Relaxed structures: La8SnBi4Te3

In La8SnBi4Te3, one Bi atom in 8 (site 1 of 2) was replaced by Mo, In or Sb. All runs used one cell of 32 atoms, in which the atoms and the lattice relaxed.

La8SnBi4Te3 (R-3m), relaxed in r2SCAN:
{"group": "R-3m", "cell": {"a": 9.337, "c": 22.82}, "sites": [["Bi", "3b", 0, 0, 0.5], ["Bi", "9d", 0, 0.5, 0.5], ["La", "6c", 0, 0, 0.2484], ["La", "18h", 0.0057, 0.5029, 0.7496], ["Sn", "3a", 0, 0, 0], ["Te", "9e", 0, 0.5, 0]]}

La8SnBi4Te3 (R-3m), relaxed in PBEsol:
{"group": "R-3m", "cell": {"a": 9.187, "c": 22.448}, "sites": [["Bi", "3b", 0, 0, 0.5], ["Bi", "9d", 0, 0.5, 0.5], ["La", "6c", 0, 0, 0.2492], ["La", "18h", 0.0041, 0.502, 0.7493], ["Sn", "3a", 0, 0, 0], ["Te", "9e", 0, 0.5, 0]]}

La8SnBi4Te3 (R-3m), relaxed in HSE06:
{"group": "R-3m", "cell": {"a": 9.294, "c": 22.708}, "sites": [["Bi", "3b", 0, 0, 0.5], ["Bi", "9d", 0, 0.5, 0.5], ["La", "6c", 0, 0, 0.2484], ["La", "18h", 0.0056, 0.5028, 0.7496], ["Sn", "3a", 0, 0, 0], ["Te", "9e", 0, 0.5, 0]]}

Mo substituting for Bi (site 1 of 2) in La8SnBi4Te3 (R-3m), 1 in 8, relaxed in r2SCAN:
32
Lattice="-9.3007 -0.015 -0.0114 -4.6374 8.0621 -0.0114 4.6362 2.708 -15.1715" pbc="T T T"
Te -2.352 6.743 -15.141
La -4.651 5.272 -13.357
La -7.033 9.445 -13.366
La -2.228 9.468 -13.357
La 0.001 5.384 -13.245
Bi -6.979 4.029 -11.389
Bi -2.322 4.03 -11.4
Bi -9.289 8.057 -11.411
Bi -4.648 8.068 -11.405
La -4.651 2.685 -9.544
La -0.001 2.757 -9.454
La -7.026 6.684 -9.466
La -2.246 6.681 -9.457
Te -2.337 1.349 -7.578
Te -4.65 5.384 -7.612
Te -2.324 9.411 -7.612
Sn -9.295 5.366 -7.54
La -2.405 4.034 -5.619
La -9.333 8.128 -5.631
La -4.646 8.067 -5.645
La -6.689 3.862 -5.391
Bi -0.063 2.681 -3.813
Bi -11.621 6.709 -3.797
Bi -6.991 6.776 -3.824
Mo -5.078 2.932 -3.638
La -6.668 1.581 -2.197
La -4.703 4.984 -2.197
La -2.389 1.379 -1.962
La -9.286 5.361 -1.986
Sn -4.622 8.053 -0.111
Te -11.601 4.017 -0.029
Te -9.28 8.038 -0.029

Mo substituting for Bi (site 1 of 2) in La8SnBi4Te3 (R-3m), 1 in 8, relaxed in PBEsol:
32
Lattice="-9.1472 -0.0148 -0.0106 -4.5608 7.9291 -0.0106 4.5607 2.6629 -14.8732" pbc="T T T"
Te -2.31 6.629 -14.854
La -4.574 5.193 -13.1
La -6.903 9.281 -13.104
La -2.198 9.308 -13.1
La 0.005 5.293 -13.005
Bi -6.861 3.961 -11.165
Bi -2.283 3.963 -11.175
Bi -9.135 7.924 -11.186
Bi -4.561 7.929 -11.188
La -4.57 2.638 -9.327
La -0.001 2.693 -9.263
La -6.894 6.583 -9.274
La -2.214 6.574 -9.264
Te -4.571 5.294 -7.457
Te -2.284 9.256 -7.457
Te -2.297 1.326 -7.425
Sn -9.128 5.27 -7.345
La -4.57 7.934 -5.574
La -2.401 3.941 -5.49
La -9.174 8.037 -5.501
La -6.605 3.813 -5.337
Bi -0.042 2.637 -3.73
Bi -11.434 6.601 -3.714
Bi -6.866 6.647 -3.741
Mo -4.947 2.856 -3.567
La -6.558 1.536 -2.125
La -4.609 4.911 -2.125
La -2.426 1.4 -1.967
La -9.138 5.276 -1.907
Sn -4.539 7.917 -0.174
Te -11.412 3.95 -0.028
Te -9.127 7.908 -0.028

Mo substituting for Bi (site 1 of 2) in La8SnBi4Te3 (R-3m), 1 in 8, relaxed in HSE06:
32
Lattice="-9.2573 -0.016 -0.0133 -4.6148 8.0251 -0.0133 4.6118 2.6981 -15.0956" pbc="T T T"
Te -2.345 6.714 -15.067
La -4.633 5.238 -13.299
La -6.999 9.402 -13.297
La -2.21 9.434 -13.299
La -0.001 5.361 -13.182
Bi -9.249 8.021 -11.357
Bi -4.622 8.029 -11.355
Bi -6.949 4.012 -11.335
Bi -2.314 4.015 -11.344
La -4.633 2.674 -9.495
La -0.005 2.743 -9.411
La -2.231 6.649 -9.406
La -6.993 6.657 -9.425
Te -4.632 5.361 -7.573
Te -2.316 9.372 -7.573
Te -2.328 1.344 -7.54
Sn -9.243 5.336 -7.496
La -2.4 4.014 -5.59
La -4.626 8.031 -5.62
La -9.291 8.096 -5.603
La -6.655 3.842 -5.364
Bi -0.06 2.669 -3.794
Bi -11.572 6.681 -3.773
Bi -6.957 6.742 -3.807
Mo -5.069 2.927 -3.616
La -6.634 1.579 -2.185
La -4.685 4.955 -2.185
La -2.386 1.378 -1.959
La -9.242 5.336 -1.979
Sn -4.587 8.009 -0.133
Te -11.548 3.998 -0.033
Te -9.237 8.001 -0.033

In substituting for Bi (site 1 of 2) in La8SnBi4Te3 (R-3m), 1 in 8, relaxed in r2SCAN:
{"group": "R-3m", "cell": {"a": 9.324, "c": 45.656}, "sites": [["Bi", "3b", 0, 0, 0.5], ["Bi", "9d", 0, 0.5, 0.5], ["Bi", "9e", 0, 0.5, 0], ["In", "3a", 0, 0, 0], ["La", "6c", 0, 0, 0.1256], ["La", "6c", 0, 0, 0.3736], ["La", "18h", 0.0021, 0.5011, 0.3749], ["La", "18h", 0.0055, 0.5028, 0.8754], ["Sn", "6c", 0, 0, 0.2507], ["Te", "18h", 0.001, 0.5005, 0.2498]]}

In substituting for Bi (site 1 of 2) in La8SnBi4Te3 (R-3m), 1 in 8, relaxed in PBEsol:
{"group": "R-3m", "cell": {"a": 9.173, "c": 44.878}, "sites": [["Bi", "3b", 0, 0, 0.5], ["Bi", "9d", 0, 0.5, 0.5], ["Bi", "9e", 0, 0.5, 0], ["In", "3a", 0, 0, 0], ["La", "6c", 0, 0, 0.1251], ["La", "6c", 0, 0, 0.3742], ["La", "18h", 0.0022, 0.5011, 0.3753], ["La", "18h", 0.0037, 0.5018, 0.8754], ["Sn", "6c", 0, 0, 0.2508], ["Te", "18h", 0.0005, 0.5003, 0.25]]}

In substituting for Bi (site 1 of 2) in La8SnBi4Te3 (R-3m), 1 in 8, relaxed in HSE06:
{"group": "R-3m", "cell": {"a": 9.279, "c": 45.438}, "sites": [["Bi", "3a", 0, 0, 0], ["Bi", "9d", 0, 0.5, 0.5], ["Bi", "9e", 0, 0.5, 0], ["In", "3b", 0, 0, 0.5], ["La", "6c", 0, 0, 0.1265], ["La", "6c", 0, 0, 0.3744], ["La", "18h", 0.0024, 0.5012, 0.875], ["La", "18h", 0.0052, 0.5026, 0.3754], ["Sn", "6c", 0, 0, 0.2493], ["Te", "18h", 0.001, 0.5005, 0.7498]]}

Sb substituting for Bi (site 1 of 2) in La8SnBi4Te3 (R-3m), 1 in 8, relaxed in r2SCAN:
{"group": "R-3m", "cell": {"a": 9.328, "c": 45.601}, "sites": [["Bi", "3b", 0, 0, 0.5], ["Bi", "9d", 0, 0.5, 0.5], ["Bi", "9e", 0, 0.5, 0], ["La", "6c", 0, 0, 0.1258], ["La", "6c", 0, 0, 0.3742], ["La", "18h", 0.0027, 0.5014, 0.3748], ["La", "18h", 0.0063, 0.5031, 0.8754], ["Sb", "3a", 0, 0, 0], ["Sn", "6c", 0, 0, 0.2504], ["Te", "18h", 0.0001, 0.5001, 0.7499]]}

Sb substituting for Bi (site 1 of 2) in La8SnBi4Te3 (R-3m), 1 in 8, relaxed in PBEsol:
{"group": "R-3m", "cell": {"a": 9.177, "c": 44.859}, "sites": [["Bi", "3b", 0, 0, 0.5], ["Bi", "9d", 0, 0.5, 0.5], ["Bi", "9e", 0, 0.5, 0], ["La", "6c", 0, 0, 0.1254], ["La", "6c", 0, 0, 0.3746], ["La", "18h", 0.0008, 0.5004, 0.3749], ["La", "18h", 0.0047, 0.5023, 0.8755], ["Sb", "3a", 0, 0, 0], ["Sn", "6c", 0, 0, 0.2505], ["Te", "18h", 0.0001, 0.5001, 0.75]]}

Sb substituting for Bi (site 1 of 2) in La8SnBi4Te3 (R-3m), 1 in 8, relaxed in HSE06:
{"group": "R-3m", "cell": {"a": 9.283, "c": 45.372}, "sites": [["Bi", "3a", 0, 0, 0], ["Bi", "9d", 0, 0.5, 0.5], ["Bi", "9e", 0, 0.5, 0], ["La", "6c", 0, 0, 0.1258], ["La", "6c", 0, 0, 0.3742], ["La", "18h", 0.0025, 0.5013, 0.8748], ["La", "18h", 0.0061, 0.5031, 0.3754], ["Sb", "3b", 0, 0, 0.5], ["Sn", "6c", 0, 0, 0.2495], ["Te", "18h", 0.0001, 0.5001, 0.25]]}
